Relaxed structures: Nb2Rh5Cu2Al5

The amount of Sn in Nb2Rh5Cu2Al5 was varied, by putting it in place of one Al atom (site 4 of 5) in cells of 28 and 14 atoms. In each cell the atoms and the lattice relaxed.

Sn substituting for Al (site 4 of 5) in Nb2Rh5Cu2Al5 (P4mm), 10% Sn, relaxed in PBEsol:
28
Lattice="-2.9123 2.9123 0 -2.9123 -2.9123 0 2.9123 0 22.9117" pbc="T T T"
Al -2.912 0 0.088
Al 0 0 0.087
Rh -1.456 -1.456 1.622
Rh -1.456 1.456 1.622
Al -2.912 0 3.143
Al 0 0 3.142
Cu -1.456 -1.456 4.655
Cu -1.456 1.456 4.655
Al -2.912 0 6.187
Al 0 0 6.186
Rh -1.456 -1.456 7.655
Rh -1.456 1.456 7.655
Nb 0 0 9.541
Nb -2.912 0 9.558
Rh -1.456 -1.456 11.447
Rh -1.456 1.456 11.447
Al -2.912 0 13.139
Sn 0 0 13.138
Rh -1.456 -1.456 14.824
Rh -1.456 1.456 14.824
Nb -2.912 0 16.671
Nb 0 0 16.709
Cu -1.456 -1.456 18.512
Cu -1.456 1.456 18.512
Al -2.912 0 19.934
Al 0 0 19.936
Rh -1.456 -1.456 21.482
Rh -1.456 1.456 21.482

Sn substituting for Al (site 4 of 5) in Nb2Rh5Cu2Al5 (P4mm), 20% Sn, relaxed in PBEsol:
14
Lattice="2.932 0 0 0 2.932 0 0 0 22.9907" pbc="T T T"
Al 0 0 0.114
Rh 1.466 1.466 1.64
Al 0 0 3.144
Cu 1.466 1.466 4.626
Al 0 0 6.136
Rh 1.466 1.466 7.603
Nb 0 0 9.469
Rh 1.466 1.466 11.345
Sn 0 0 13.181
Rh 1.466 1.466 15.009
Nb 0 0 16.853
Cu 1.466 1.466 18.654
Al 0 0 20.065
Rh 1.466 1.466 21.601
